Relaxed structures: Na6OSI2

In Na6OSI2, every Na atom was replaced by Li or K. Each began in the structure of Na6OSI2, and the atoms and the lattice relaxed within its symmetry.

Na6OSI2 (Fm-3m), relaxed in PBEsol (VASP):
{"group": "Fm-3m", "cell": {"a": 9.892}, "sites": [["I", "8c", 0.25, 0.25, 0.25], ["Na", "24e", 0, 0, 0.2314], ["O", "4a", 0, 0, 0], ["S", "4b", 0, 0, 0.5]]}

Na6OSI2 (Fm-3m), relaxed in r2SCAN (VASP):
{"group": "Fm-3m", "cell": {"a": 9.905}, "sites": [["I", "8c", 0.25, 0.25, 0.25], ["Na", "24e", 0, 0, 0.2311], ["O", "4a", 0, 0, 0], ["S", "4b", 0, 0, 0.5]]}

Na6OSI2 (Fm-3m), relaxed in SCAN+rVV10 (VASP):
{"group": "Fm-3m", "cell": {"a": 9.809}, "sites": [["I", "8c", 0.25, 0.25, 0.25], ["Na", "24e", 0, 0, 0.2315], ["O", "4a", 0, 0, 0], ["S", "4b", 0, 0, 0.5]]}

Na6OSI2 (Fm-3m), relaxed in PBEsol+D3(BJ) (SIESTA):
{"group": "Fm-3m", "cell": {"a": 9.69}, "sites": [["I", "8c", 0.25, 0.25, 0.25], ["Na", "24e", 0, 0, 0.2314], ["O", "4a", 0, 0, 0], ["S", "4b", 0, 0, 0.5]]}

Li6OSI2 (Fm-3m), relaxed in HSE06 (VASP):
{"group": "Fm-3m", "cell": {"a": 8.782}, "sites": [["I", "8c", 0.25, 0.25, 0.25], ["Li", "24e", 0, 0, 0.224], ["O", "4a", 0, 0, 0], ["S", "4b", 0, 0, 0.5]]}

Li6OSI2 (Fm-3m), relaxed in PBEsol (VASP):
{"group": "Fm-3m", "cell": {"a": 8.738}, "sites": [["I", "8c", 0.25, 0.25, 0.25], ["Li", "24e", 0, 0, 0.2246], ["O", "4a", 0, 0, 0], ["S", "4b", 0, 0, 0.5]]}

Li6OSI2 (Fm-3m), relaxed in r2SCAN (VASP):
{"group": "Fm-3m", "cell": {"a": 8.812}, "sites": [["I", "8c", 0.25, 0.25, 0.25], ["Li", "24e", 0, 0, 0.2239], ["O", "4a", 0, 0, 0], ["S", "4b", 0, 0, 0.5]]}

Li6OSI2 (Fm-3m), relaxed in SCAN+rVV10 (VASP):
{"group": "Fm-3m", "cell": {"a": 8.778}, "sites": [["I", "8c", 0.25, 0.25, 0.25], ["Li", "24e", 0, 0, 0.2237], ["O", "4a", 0, 0, 0], ["S", "4b", 0, 0, 0.5]]}

Li6OSI2 (Fm-3m), relaxed in PBEsol+D3(BJ) (SIESTA):
{"group": "Fm-3m", "cell": {"a": 8.597}, "sites": [["I", "8c", 0.25, 0.25, 0.25], ["Li", "24e", 0, 0, 0.2256], ["O", "4a", 0, 0, 0], ["S", "4b", 0, 0, 0.5]]}

K6OSI2 (Fm-3m), relaxed in PBEsol (VASP):
{"group": "Fm-3m", "cell": {"a": 11.155}, "sites": [["I", "8c", 0.25, 0.25, 0.25], ["K", "24e", 0, 0, 0.2332], ["O", "4a", 0, 0, 0], ["S", "4b", 0, 0, 0.5]]}

K6OSI2 (Fm-3m), relaxed in r2SCAN (VASP):
{"group": "Fm-3m", "cell": {"a": 11.238}, "sites": [["I", "8c", 0.25, 0.25, 0.25], ["K", "24e", 0, 0, 0.2328], ["O", "4a", 0, 0, 0], ["S", "4b", 0, 0, 0.5]]}

K6OSI2 (Fm-3m), relaxed in SCAN+rVV10 (VASP):
{"group": "Fm-3m", "cell": {"a": 11.138}, "sites": [["I", "8c", 0.25, 0.25, 0.25], ["K", "24e", 0, 0, 0.2326], ["O", "4a", 0, 0, 0], ["S", "4b", 0, 0, 0.5]]}

K6OSI2 (Fm-3m), relaxed in PBEsol+D3(BJ) (SIESTA):
{"group": "Fm-3m", "cell": {"a": 10.866}, "sites": [["I", "8c", 0.25, 0.25, 0.25], ["K", "24e", 0, 0, 0.2327], ["O", "4a", 0, 0, 0], ["S", "4b", 0, 0, 0.5]]}
